Relaxed structures from a DFT study of Si on O's site in Dy2O3 (Ia-3)

They can include metastable forms and reference structures, such as a clean host or a free molecule. Learned potentials proposed many of the starting structures, and made any amorphous part.

A periodic cell (Dy32O47Si, charge -1, net moment 1 μB), relaxed in HSE06:
80
Lattice="0 0 -10.5989 0 10.5989 0 10.5989 0 0" pbc="T T T"
Dy 2.67 3.025 -10.557
Dy 0.001 10.566 -10.552
Dy 7.893 2.287 -10.545
Dy 10.579 5.37 -10.53
O 3.801 1.376 -9.564
O 1.476 6.725 -9.582
O 9.125 9.193 -9.587
O 6.779 3.925 -9.519
O 4.266 9.072 -9.287
O 9.557 1.502 -9.24
O 1.014 3.813 -9.243
O 6.35 6.775 -9.239
O 6.617 1.022 -9.136
O 3.961 4.265 -9.121
O 9.21 6.377 -9.057
O 1.39 9.52 -9.107
Dy 5.312 2.651 -8.279
Dy 0.006 7.942 -8.261
Dy 2.372 5.375 -8.015
Dy 8.21 10.536 -8.017
Dy 3.019 10.573 -7.973
Dy 7.632 5.272 -7.917
Dy 0.015 2.63 -7.565
Dy 5.303 7.931 -7.634
O 1.388 0.98 -6.904
O 3.959 6.357 -6.793
O 6.641 9.512 -6.802
O 4.318 1.438 -6.714
O 9.262 4.265 -6.743
O 1.073 6.799 -6.654
O 9.485 9.055 -6.71
O 6.382 3.761 -6.646
O 1.702 3.994 -6.564
O 8.919 1.288 -6.54
O 6.803 6.651 -6.366
O 3.809 9.208 -6.362
Dy 2.726 2.398 -5.429
Dy 10.52 10.572 -5.408
Dy 8.044 2.9 -5.264
Dy 0.151 5.169 -5.26
Dy 5.342 5.285 -5.297
Dy 2.662 7.619 -5.297
Dy 7.949 8.239 -5.302
Dy 5.297 10.573 -5.298
O 6.778 1.348 -4.253
Si 0.265 2.413 -4.349
O 3.873 3.933 -4.287
O 9.146 6.625 -4.282
O 1.475 9.282 -4.287
O 4.265 6.782 -3.932
O 6.352 9.082 -3.929
O 3.887 1.063 -3.841
O 6.7 4.241 -3.795
O 1.406 6.378 -3.793
O 9.211 9.496 -3.838
O 9.542 3.812 -3.74
Dy 5.305 2.641 -3.019
Dy 0.001 7.948 -3.02
Dy 7.662 0.014 -2.67
Dy 2.263 0.056 -2.689
Dy 2.967 5.238 -2.676
Dy 8.287 5.328 -2.648
Dy 5.281 7.952 -2.328
Dy 10.534 2.726 -1.858
O 3.883 9.584 -1.573
O 6.657 6.369 -1.518
O 9.171 1.005 -1.361
O 6.333 1.5 -1.39
O 4.262 3.784 -1.383
O 1.39 4.364 -1.357
O 9.545 6.837 -1.371
O 1.036 9.13 -1.404
O 3.794 6.657 -1.059
O 6.784 9.239 -1.055
O 1.505 1.381 -1.008
O 8.982 4.026 -0.905
Dy 5.263 0.013 -0.06
Dy 2.636 8.296 -0.054
Dy 5.321 5.295 -0.03
Dy 7.934 7.615 -0.009

A periodic cell (Dy32O47Si, charge -2), relaxed in HSE06:
80
Lattice="0 0 -10.5989 0 10.5989 0 10.5989 0 0" pbc="T T T"
Dy 0.009 0.009 -10.565
Dy 2.629 3.022 -10.555
Dy 7.917 7.633 -10.576
Dy 7.898 2.303 -10.549
Dy 10.558 5.373 -10.531
O 3.804 1.375 -9.583
O 1.476 6.719 -9.591
O 9.123 9.216 -9.587
O 6.769 3.931 -9.506
O 4.283 9.041 -9.308
O 9.54 1.518 -9.225
O 0.992 3.828 -9.224
O 6.351 6.754 -9.21
O 6.624 1.023 -9.142
O 3.937 4.255 -9.098
O 1.399 9.506 -9.138
O 9.204 6.379 -9.039
Dy 5.322 2.648 -8.288
Dy 0.015 7.937 -8.271
Dy 2.335 5.37 -7.996
Dy 3.052 10.541 -8.002
Dy 8.224 10.557 -8.006
Dy 7.646 5.25 -7.89
Dy 5.305 7.914 -7.625
Dy 0.029 2.614 -7.543
O 1.411 0.951 -7.034
O 4.381 1.368 -6.756
O 3.958 6.333 -6.798
O 6.651 9.5 -6.817
O 9.275 4.241 -6.7
O 9.476 9.035 -6.743
O 6.394 3.739 -6.629
O 1.06 6.788 -6.649
O 8.963 1.281 -6.495
O 1.684 3.982 -6.531
O 6.81 6.639 -6.358
O 3.815 9.181 -6.357
Dy 2.825 2.392 -5.506
Dy 10.592 10.521 -5.459
Dy 5.35 5.269 -5.292
Dy 2.654 7.584 -5.298
Dy 7.972 8.237 -5.311
Dy 5.322 10.549 -5.293
Dy 8.111 2.903 -5.182
Dy 0.141 5.055 -5.143
Si 0.589 2.153 -4.283
O 3.884 3.921 -4.295
O 9.149 6.667 -4.266
O 1.496 9.234 -4.295
O 6.804 1.338 -4.237
O 3.95 1.037 -3.856
O 4.266 6.766 -3.928
O 6.371 9.058 -3.927
O 9.228 9.505 -3.863
O 6.648 4.261 -3.76
O 1.407 6.357 -3.772
O 9.375 3.971 -3.682
Dy 5.309 2.632 -3.009
Dy 0.008 7.956 -3.024
Dy 7.688 0.005 -2.671
Dy 2.224 0.127 -2.748
Dy 2.966 5.208 -2.677
Dy 8.228 5.411 -2.626
Dy 5.253 7.966 -2.326
Dy 10.473 2.798 -1.954
O 3.88 9.597 -1.574
O 6.596 6.415 -1.459
O 9.162 1.039 -1.367
O 6.34 1.5 -1.385
O 4.249 3.77 -1.365
O 1.024 9.168 -1.42
O 1.369 4.382 -1.349
O 9.529 6.883 -1.345
O 3.766 6.648 -1.065
O 6.789 9.247 -1.058
O 1.463 1.427 -1.008
O 8.935 4.076 -0.885
Dy 5.263 0.015 -0.077
Dy 2.619 8.308 -0.085
Dy 5.29 5.301 -0.003

A periodic cell (Dy32O47Si, charge +6), relaxed in DD-RSH-CAM:
80
Lattice="0 0 -10.5989 0 10.5989 0 10.5989 0 0" pbc="T T T"
Dy 5.365 5.356 -10.575
Dy 7.967 7.642 -10.567
Dy 5.31 0.022 -10.543
Dy 7.897 2.4 -10.536
Dy 2.801 3.148 -10.483
Dy 0.011 5.304 -10.517
Dy 2.777 8.246 -10.465
Dy 10.533 10.596 -10.202
O 3.686 1.351 -9.635
O 6.828 3.955 -9.537
O 1.506 6.682 -9.546
O 9.107 9.283 -9.467
O 9.517 1.571 -9.196
O 1.087 3.793 -9.202
O 6.388 6.834 -9.205
O 4.268 9.11 -9.18
O 6.647 1.088 -9.08
O 3.966 4.298 -9.093
O 9.247 6.355 -9.091
O 1.393 9.531 -9.07
Dy 5.338 2.713 -8.271
Dy 0 7.884 -8.244
Dy 3.03 0.008 -7.912
Dy 8.204 0.046 -7.874
Dy 2.337 5.326 -7.925
Dy 7.627 5.324 -7.933
Dy 0.018 2.708 -7.563
Dy 5.319 7.936 -7.595
O 9.236 4.26 -6.795
O 3.969 6.337 -6.799
O 6.667 9.552 -6.777
O 1.431 1.084 -6.701
O 4.287 1.534 -6.717
O 6.36 3.813 -6.665
O 1.081 6.813 -6.674
O 9.518 9.072 -6.624
O 9.158 1.344 -6.298
O 1.504 3.959 -6.318
O 6.834 6.694 -6.317
O 3.812 9.258 -6.277
Dy 0.071 10.501 -5.519
Dy 5.36 0.045 -5.363
Dy 2.821 2.435 -5.42
Dy 10.596 5.353 -5.375
Dy 7.947 3.006 -5.311
Dy 5.342 5.32 -5.288
Dy 2.721 7.543 -5.328
Dy 7.88 8.254 -5.32
O 1.486 9.122 -4.28
O 6.783 1.402 -4.239
O 3.86 3.956 -4.24
O 9.148 6.791 -4.204
O 9.566 3.905 -3.971
O 3.908 1.139 -3.877
O 4.289 6.813 -3.894
O 6.374 9.155 -3.899
O 6.717 4.285 -3.797
O 1.403 6.247 -3.791
O 9.447 9.81 -3.508
O 0.748 1.074 -3.393
Dy 5.346 2.729 -2.976
Dy 0.074 7.735 -3.001
Dy 2.658 10.335 -2.956
Dy 7.418 0.027 -2.626
Si 10.397 0.073 -2.55
Dy 3.066 5.304 -2.63
Dy 8.246 5.38 -2.649
Dy 10.531 3.009 -2.386
Dy 5.34 7.913 -2.275
O 9.486 0.982 -1.583
O 0.735 9.739 -1.623
O 1.447 4.151 -1.454
O 6.724 6.394 -1.458
O 3.876 9.504 -1.442
O 6.397 1.511 -1.347
O 4.328 3.845 -1.34
O 9.652 6.824 -1.323
O 9.094 3.939 -1.083
O 3.832 6.69 -1.005
O 6.774 9.258 -1.01

A periodic cell (Dy32O47Si, charge +5, net moment 1 μB), relaxed in DD-RSH-CAM:
80
Lattice="0 0 -10.5989 0 10.5989 0 10.5989 0 0" pbc="T T T"
Dy 5.364 5.337 -10.572
Dy 7.979 7.652 -10.57
Dy 5.306 0.031 -10.535
Dy 7.898 2.384 -10.545
Dy 2.765 3.093 -10.525
Dy 0.022 5.31 -10.513
Dy 2.793 8.236 -10.455
Dy 0.002 0.056 -10.252
O 3.78 1.389 -9.554
O 6.841 3.95 -9.538
O 1.514 6.688 -9.535
O 9.142 9.297 -9.492
O 9.517 1.575 -9.204
O 1.094 3.801 -9.199
O 6.394 6.829 -9.208
O 4.283 9.106 -9.184
O 6.668 1.077 -9.086
O 3.968 4.289 -9.096
O 9.251 6.37 -9.082
O 1.415 9.542 -9.088
Dy 5.342 2.706 -8.277
Dy 0.011 7.905 -8.255
Dy 3.047 0.018 -7.923
Dy 8.229 0.034 -7.892
Dy 2.355 5.325 -7.928
Dy 7.637 5.322 -7.929
Dy 0.02 2.708 -7.573
Dy 5.332 7.936 -7.591
O 9.248 4.259 -6.785
O 3.978 6.343 -6.786
O 6.675 9.558 -6.77
O 1.441 1.089 -6.726
O 4.298 1.539 -6.695
O 6.384 3.812 -6.655
O 1.09 6.826 -6.664
O 9.527 9.063 -6.627
O 9.17 1.339 -6.31
O 1.515 3.957 -6.326
O 6.846 6.697 -6.316
O 3.818 9.253 -6.317
Dy 0.098 10.497 -5.527
Dy 2.819 2.428 -5.421
Dy 0.015 5.343 -5.361
Dy 5.333 0.026 -5.349
Dy 7.971 2.993 -5.293
Dy 5.357 5.32 -5.288
Dy 2.726 7.578 -5.307
Dy 7.896 8.264 -5.31
O 6.762 1.399 -4.247
O 3.86 3.957 -4.25
O 9.15 6.769 -4.209
O 1.523 9.172 -4.227
O 3.885 1.13 -3.873
O 9.611 3.876 -3.94
O 4.304 6.805 -3.899
O 6.357 9.138 -3.905
O 6.728 4.273 -3.789
O 1.424 6.269 -3.805
O 9.365 9.759 -3.559
O 0.59 1.051 -3.486
Dy 5.33 2.727 -2.982
Dy 0.079 7.738 -3.006
Dy 2.578 10.478 -2.797
Dy 7.372 0.024 -2.628
Si 10.293 0.047 -2.594
Dy 3.072 5.313 -2.628
Dy 8.272 5.354 -2.638
Dy 10.596 2.972 -2.32
Dy 5.33 7.91 -2.273
O 0.594 9.678 -1.664
O 9.382 0.951 -1.622
O 6.731 6.387 -1.462
O 1.44 4.269 -1.445
O 3.868 9.497 -1.434
O 6.365 1.515 -1.348
O 4.318 3.844 -1.347
O 9.649 6.814 -1.329
O 9.117 3.92 -1.063
O 3.845 6.686 -1.001
O 6.758 9.252 -1.006

A periodic cell (Dy32O47Si, charge +4), relaxed in DD-RSH-CAM:
80
Lattice="0 0 -10.5989 0 10.5989 0 10.5989 0 0" pbc="T T T"
Dy 5.292 0.021 -10.556
Dy 7.898 2.351 -10.588
Dy 0.015 5.303 -10.543
Dy 2.786 8.229 -10.48
Dy 0.084 0.138 -10.376
O 3.794 1.38 -9.558
O 6.847 3.938 -9.578
O 1.506 6.691 -9.561
O 9.159 9.303 -9.544
O 9.521 1.579 -9.244
O 1.082 3.795 -9.229
O 6.388 6.824 -9.242
O 4.277 9.094 -9.208
O 6.67 1.062 -9.125
O 3.969 4.283 -9.118
O 9.242 6.378 -9.109
O 1.425 9.558 -9.142
Dy 5.338 2.701 -8.318
Dy 0.005 7.933 -8.305
Dy 3.038 0.014 -7.952
Dy 8.249 0.02 -7.952
Dy 2.355 5.324 -7.967
Dy 7.636 5.317 -7.961
Dy 0.011 2.703 -7.6
Dy 5.334 7.934 -7.615
O 9.24 4.253 -6.808
O 3.97 6.352 -6.802
O 6.673 9.567 -6.787
O 1.436 1.089 -6.724
O 4.313 1.526 -6.725
O 6.378 3.815 -6.68
O 1.079 6.835 -6.691
O 9.535 9.07 -6.649
O 1.517 3.957 -6.37
O 6.846 6.7 -6.35
O 3.808 9.246 -6.363
O 9.164 1.335 -6.35
Dy 2.842 2.442 -5.479
Dy 0.082 10.499 -5.517
Dy 5.294 0.002 -5.353
Dy 0.019 5.323 -5.375
Dy 7.976 2.971 -5.311
Dy 5.361 5.333 -5.309
Dy 2.703 7.603 -5.321
Dy 7.9 8.274 -5.322
O 6.724 1.388 -4.276
O 3.857 3.971 -4.287
O 9.125 6.722 -4.249
O 1.512 9.239 -4.227
O 9.65 3.806 -3.964
O 3.806 1.149 -3.883
O 4.292 6.812 -3.929
O 6.326 9.118 -3.935
O 6.729 4.254 -3.815
O 1.422 6.297 -3.845
O 9.281 9.691 -3.617
Dy 5.305 2.723 -3.016
Dy 0.04 7.745 -3.036
Dy 2.461 0.012 -2.661
Dy 7.345 0.011 -2.65
Si 10.261 0.06 -2.706
Dy 3.055 5.32 -2.659
Dy 8.291 5.306 -2.657
Dy 0.052 2.87 -2.278
Dy 5.308 7.91 -2.293
O 9.288 0.898 -1.67
O 0.458 9.588 -1.72
O 1.414 4.34 -1.483
O 6.727 6.369 -1.507
O 3.832 9.507 -1.455
O 6.321 1.508 -1.376
O 4.294 3.835 -1.388
O 9.625 6.777 -1.368
O 1.517 1.434 -1.145
O 9.145 3.874 -1.079
O 3.839 6.681 -1.028
O 6.727 9.238 -1.031
Dy 2.706 3.034 -0.007
Dy 5.351 5.318 -0.005
Dy 7.986 7.659 -0.01

A periodic cell (Dy32O47Si, charge +3, net moment 1 μB), relaxed in DD-RSH-CAM:
80
Lattice="0 0 -10.5989 0 10.5989 0 10.5989 0 0" pbc="T T T"
Dy 5.274 0.028 -10.565
Dy 7.91 2.351 -10.595
Dy 0.004 5.288 -10.562
Dy 2.754 8.253 -10.514
Dy 0.089 0.144 -10.347
O 3.789 1.386 -9.558
O 6.842 3.939 -9.585
O 1.493 6.699 -9.572
O 9.147 9.3 -9.526
O 9.514 1.588 -9.23
O 1.082 3.806 -9.234
O 6.388 6.822 -9.25
O 4.266 9.087 -9.226
O 6.666 1.057 -9.122
O 3.969 4.287 -9.127
O 9.241 6.384 -9.114
O 1.424 9.546 -9.131
Dy 5.325 2.693 -8.31
Dy 0.003 7.94 -8.289
Dy 2.359 5.337 -7.98
Dy 7.638 5.319 -7.969
Dy 3.037 0.022 -7.941
Dy 8.262 0.028 -7.937
Dy 0.023 2.708 -7.607
Dy 5.341 7.944 -7.622
O 1.425 1.085 -6.778
O 9.252 4.266 -6.817
O 3.972 6.365 -6.809
O 6.693 9.557 -6.796
O 4.311 1.505 -6.72
O 6.376 3.826 -6.694
O 1.079 6.826 -6.687
O 9.564 9.103 -6.619
O 1.54 3.966 -6.401
O 6.857 6.705 -6.36
O 3.824 9.244 -6.366
O 9.159 1.365 -6.345
Dy 0.088 10.573 -5.47
Dy 5.307 0.017 -5.356
Dy 2.799 2.454 -5.415
Dy 0.039 5.292 -5.36
Dy 7.972 2.994 -5.318
Dy 5.365 5.341 -5.316
Dy 2.698 7.619 -5.323
Dy 7.922 8.275 -5.321
O 6.774 1.389 -4.28
O 3.892 3.972 -4.297
O 9.14 6.711 -4.258
O 1.509 9.251 -4.228
O 9.59 3.825 -3.961
O 3.935 1.104 -3.868
O 1.432 6.295 -3.852
O 4.282 6.809 -3.938
O 6.334 9.101 -3.942
O 6.722 4.27 -3.822
O 9.252 9.631 -3.563
Dy 5.325 2.716 -3.025
Dy 0.049 7.736 -3.037
Dy 2.435 0.089 -2.702
Dy 3.047 5.292 -2.674
Dy 8.298 5.296 -2.656
Si 10.232 0.004 -2.646
Dy 7.33 10.598 -2.647
Dy 0.104 2.831 -2.353
Dy 5.281 7.919 -2.303
O 0.453 9.539 -1.663
O 9.257 0.848 -1.612
O 1.412 4.34 -1.475
O 6.713 6.376 -1.515
O 3.805 9.534 -1.476
O 6.325 1.511 -1.373
O 4.297 3.825 -1.392
O 9.616 6.772 -1.375
O 1.497 1.424 -1.097
O 9.152 3.861 -1.097
O 3.822 6.68 -1.035
O 6.703 9.232 -1.024
Dy 2.694 3.035 -0.01
Dy 5.348 5.32 -0.015
Dy 7.985 7.659 -0.017

A periodic cell (Dy32O47Si, charge +2), relaxed in DD-RSH-CAM:
80
Lattice="0 0 -10.5989 0 10.5989 0 10.5989 0 0" pbc="T T T"
Dy 7.956 7.581 -10.596
Dy 2.702 2.997 -10.537
Dy 0.014 5.321 -10.511
O 6.816 3.909 -9.569
O 9.175 9.168 -9.629
O 3.82 1.36 -9.543
O 1.567 6.651 -9.507
O 9.572 1.459 -9.286
O 6.663 1.019 -9.169
O 6.348 6.769 -9.238
O 4.261 9.083 -9.236
O 1.089 3.793 -9.062
O 3.954 4.255 -9.071
O 9.248 6.349 -9.053
O 1.4 9.548 -9.101
Dy 5.363 2.632 -8.316
Dy 0.028 7.961 -8.312
Dy 8.188 10.469 -8.08
Dy 2.351 5.332 -7.963
Dy 7.608 5.28 -7.958
Dy 3.012 10.578 -7.95
Dy 10.486 2.555 -7.604
Dy 5.285 7.901 -7.624
O 9.227 4.259 -6.767
O 6.644 9.48 -6.817
O 1.418 1.084 -6.719
O 4.366 1.443 -6.714
O 6.358 3.777 -6.662
O 3.936 6.305 -6.74
O 1.111 6.791 -6.693
O 9.54 9.026 -6.699
O 8.836 1.219 -6.595
O 6.827 6.654 -6.358
O 3.813 9.211 -6.346
O 1.189 3.725 -5.791
Dy 7.955 2.879 -5.36
Dy 10.475 5.581 -5.379
Dy 10.486 10.556 -5.425
Dy 2.942 2.302 -5.344
Dy 5.387 5.315 -5.261
Dy 2.68 7.636 -5.264
Dy 7.915 8.287 -5.304
Dy 5.353 10.541 -5.311
Si 0.237 2.74 -4.749
O 3.899 3.931 -4.278
O 1.474 9.348 -4.263
O 6.8 1.335 -4.24
O 9.039 6.698 -4.183
O 9.826 3.821 -3.903
O 4.254 6.78 -3.913
O 6.353 9.078 -3.917
O 3.915 1.049 -3.83
O 6.797 4.193 -3.799
O 1.338 6.405 -3.817
O 9.231 9.566 -3.838
Dy 5.36 2.649 -2.971
Dy 0 7.997 -2.957
Dy 2.964 5.272 -2.668
Dy 8.315 5.301 -2.591
Dy 2.391 10.547 -2.613
Dy 7.63 10.579 -2.638
Dy 5.324 7.91 -2.307
Dy 0.049 2.691 -2.018
O 9.259 1.031 -1.493
O 6.704 6.307 -1.507
O 3.94 9.522 -1.527
O 6.359 1.47 -1.382
O 4.255 3.781 -1.376
O 1.102 9.093 -1.374
O 1.408 4.293 -1.347
O 9.598 6.784 -1.335
O 1.555 1.365 -1.082
O 3.811 6.641 -1.066
O 9.131 3.937 -0.989
O 6.806 9.199 -1.036
Dy 7.94 2.277 -0.001
Dy 5.311 5.28 -0.016
Dy 2.688 8.257 -0.003
Dy 0.031 10.56 -0.001
Dy 5.295 10.58 -0.019

A periodic cell (Dy32O47Si, charge +1, net moment 1 μB), relaxed in DD-RSH-CAM:
80
Lattice="0 0 -10.5989 0 10.5989 0 10.5989 0 0" pbc="T T T"
Dy 7.91 2.284 -10.568
Dy 2.694 3.018 -10.555
Dy 0.002 10.556 -10.572
Dy 0.004 5.357 -10.528
O 9.135 9.183 -9.607
O 3.802 1.374 -9.549
O 6.793 3.921 -9.545
O 1.5 6.702 -9.544
O 9.567 1.484 -9.259
O 4.248 9.097 -9.255
O 6.63 1.029 -9.153
O 1.039 3.796 -9.213
O 6.348 6.784 -9.246
O 3.955 4.263 -9.106
O 9.219 6.362 -9.075
O 1.378 9.549 -9.089
Dy 5.323 2.648 -8.308
Dy 0.001 7.948 -8.301
Dy 8.184 10.511 -8.052
Dy 2.359 5.336 -7.977
Dy 7.614 5.289 -7.951
Dy 2.999 10.587 -7.956
Dy 10.577 2.621 -7.576
Dy 5.286 7.93 -7.637
O 9.231 4.26 -6.754
O 3.939 6.355 -6.768
O 6.631 9.506 -6.798
O 1.399 1.026 -6.73
O 4.312 1.479 -6.706
O 6.347 3.783 -6.667
O 1.069 6.843 -6.666
O 9.478 9.033 -6.713
O 8.883 1.255 -6.568
O 1.596 3.999 -6.429
O 6.796 6.655 -6.373
O 3.802 9.226 -6.362
Dy 10.472 10.497 -5.452
Dy 2.809 2.414 -5.419
Dy 7.933 2.897 -5.363
Dy 0.061 5.376 -5.37
Dy 5.347 5.319 -5.284
Dy 2.676 7.643 -5.286
Dy 7.906 8.244 -5.3
Dy 5.297 10.568 -5.303
Si 0.099 2.501 -4.496
O 6.768 1.348 -4.254
O 3.874 3.952 -4.269
O 9.114 6.619 -4.265
O 1.463 9.33 -4.276
O 3.845 1.085 -3.852
O 4.259 6.798 -3.923
O 6.338 9.092 -3.925
O 9.697 3.703 -3.803
O 6.751 4.212 -3.818
O 1.379 6.382 -3.814
O 9.208 9.512 -3.845
Dy 5.312 2.648 -3.001
Dy 10.596 7.96 -2.993
Dy 7.632 0 -2.658
Dy 2.981 5.285 -2.66
Dy 8.298 5.303 -2.628
Dy 2.334 10.582 -2.63
Dy 5.303 7.94 -2.315
Dy 0.001 2.705 -1.876
O 6.687 6.333 -1.532
O 3.906 9.556 -1.545
O 9.209 1.02 -1.429
O 6.338 1.487 -1.392
O 4.263 3.799 -1.384
O 1.404 4.334 -1.379
O 9.557 6.804 -1.375
O 1.064 9.099 -1.386
O 3.811 6.666 -1.054
O 6.787 9.224 -1.051
O 1.537 1.36 -1.036
O 9.054 3.982 -0.95
Dy 5.273 0.002 -0.036
Dy 5.319 5.295 -0.022
Dy 7.941 7.602 -0.016
Dy 2.655 8.277 -0.013

A periodic cell (Dy32O47Si), relaxed in DD-RSH-CAM:
80
Lattice="0 0 -10.5989 0 10.5989 0 10.5989 0 0" pbc="T T T"
Dy 2.685 3.016 -10.559
Dy 0 10.549 -10.551
Dy 7.91 2.278 -10.547
Dy 10.592 5.348 -10.534
O 1.473 6.721 -9.574
O 9.129 9.18 -9.587
O 3.798 1.373 -9.543
O 6.795 3.919 -9.527
O 4.249 9.095 -9.254
O 9.574 1.485 -9.238
O 1.033 3.8 -9.24
O 6.353 6.782 -9.246
O 6.624 1.025 -9.136
O 3.972 4.263 -9.129
O 9.214 6.364 -9.074
O 1.38 9.537 -9.074
Dy 5.317 2.65 -8.288
Dy 10.596 7.934 -8.27
Dy 2.393 5.377 -8.025
Dy 8.196 10.519 -8.027
Dy 7.626 5.282 -7.934
Dy 2.999 10.588 -7.939
Dy 0.012 2.631 -7.557
Dy 5.301 7.938 -7.634
O 9.252 4.267 -6.761
O 3.959 6.368 -6.778
O 6.636 9.51 -6.785
O 1.398 1.004 -6.728
O 4.308 1.469 -6.7
O 6.368 3.775 -6.655
O 1.08 6.814 -6.66
O 9.47 9.041 -6.699
O 8.902 1.269 -6.558
O 1.719 4.011 -6.564
O 6.8 6.654 -6.371
O 3.808 9.22 -6.357
Dy 2.764 2.455 -5.418
Dy 10.466 10.524 -5.407
Dy 7.988 2.895 -5.319
Dy 0.139 5.237 -5.322
Dy 5.351 5.308 -5.287
Dy 2.671 7.631 -5.291
Dy 7.925 8.227 -5.289
Dy 5.291 10.576 -5.294
Si 0.131 2.509 -4.452
O 3.881 3.955 -4.268
O 9.145 6.599 -4.279
O 1.467 9.316 -4.274
O 6.77 1.348 -4.248
O 4.265 6.793 -3.921
O 6.342 9.09 -3.92
O 3.845 1.083 -3.843
O 9.628 3.73 -3.76
O 6.732 4.22 -3.808
O 1.404 6.375 -3.805
O 9.2 9.476 -3.825
Dy 5.309 2.643 -3.006
Dy 0.002 7.937 -3.004
Dy 7.647 0.004 -2.658
Dy 2.978 5.268 -2.655
Dy 2.309 0 -2.639
Dy 8.307 5.296 -2.643
Dy 5.298 7.943 -2.314
Dy 10.573 2.679 -1.886
O 6.686 6.344 -1.533
O 3.897 9.565 -1.546
O 9.186 0.998 -1.375
O 6.336 1.491 -1.384
O 4.267 3.793 -1.384
O 1.396 4.331 -1.377
O 9.553 6.804 -1.379
O 1.055 9.101 -1.386
O 1.525 1.356 -1.017
O 3.811 6.663 -1.044
O 6.784 9.229 -1.046
O 9.033 3.979 -0.934
Dy 5.269 0.008 -0.035
Dy 5.336 5.287 -0.03
Dy 7.945 7.603 -0.016
Dy 2.647 8.286 -0.019

A periodic cell (Dy32O47Si, charge -1, net moment 1 μB), relaxed in DD-RSH-CAM:
80
Lattice="0 0 -10.5989 0 10.5989 0 10.5989 0 0" pbc="T T T"
Dy 2.672 3.023 -10.557
Dy 0 10.565 -10.551
Dy 7.892 2.288 -10.544
Dy 10.58 5.372 -10.529
O 3.806 1.376 -9.563
O 1.475 6.725 -9.577
O 9.126 9.192 -9.583
O 6.776 3.924 -9.517
O 4.265 9.073 -9.286
O 9.554 1.499 -9.239
O 1.017 3.816 -9.243
O 6.351 6.774 -9.239
O 6.618 1.024 -9.138
O 3.96 4.263 -9.123
O 9.209 6.379 -9.06
O 1.391 9.516 -9.109
Dy 5.312 2.65 -8.279
Dy 0.005 7.942 -8.261
Dy 2.372 5.373 -8.014
Dy 8.21 10.538 -8.016
Dy 3.018 10.572 -7.974
Dy 7.631 5.273 -7.919
Dy 0.015 2.631 -7.568
Dy 5.303 7.931 -7.635
O 1.391 0.982 -6.905
O 3.958 6.359 -6.791
O 6.642 9.51 -6.801
O 4.317 1.436 -6.717
O 9.259 4.263 -6.745
O 1.076 6.799 -6.656
O 9.482 9.056 -6.712
O 6.381 3.766 -6.649
O 1.698 3.995 -6.564
O 8.923 1.288 -6.541
O 6.8 6.653 -6.369
O 3.811 9.207 -6.364
Dy 2.731 2.401 -5.432
Dy 10.522 10.567 -5.412
Dy 8.042 2.901 -5.266
Dy 0.145 5.175 -5.263
Dy 5.342 5.287 -5.297
Dy 2.663 7.619 -5.297
Dy 7.948 8.239 -5.303
Dy 5.299 10.573 -5.299
O 6.776 1.349 -4.252
Si 0.261 2.418 -4.348
O 3.877 3.932 -4.287
O 9.146 6.627 -4.278
O 1.475 9.28 -4.283
O 4.263 6.78 -3.93
O 6.354 9.085 -3.929
O 3.888 1.064 -3.844
O 6.702 4.239 -3.797
O 1.406 6.38 -3.796
O 9.211 9.492 -3.842
O 9.541 3.814 -3.742
Dy 5.305 2.641 -3.018
Dy 0.001 7.948 -3.018
Dy 7.666 0.016 -2.671
Dy 2.266 0.054 -2.686
Dy 2.964 5.237 -2.677
Dy 8.286 5.326 -2.648
Dy 5.282 7.952 -2.329
Dy 10.533 2.727 -1.851
O 3.883 9.581 -1.569
O 6.658 6.371 -1.515
O 9.168 1.007 -1.355
O 6.335 1.497 -1.391
O 4.26 3.786 -1.384
O 1.391 4.362 -1.35
O 9.543 6.834 -1.372
O 1.04 9.13 -1.404
O 3.796 6.658 -1.062
O 6.783 9.238 -1.059
O 1.503 1.381 -1.004
O 8.983 4.027 -0.904
Dy 5.265 0.011 -0.059
Dy 2.637 8.293 -0.052
Dy 5.32 5.295 -0.029
Dy 7.934 7.617 -0.009
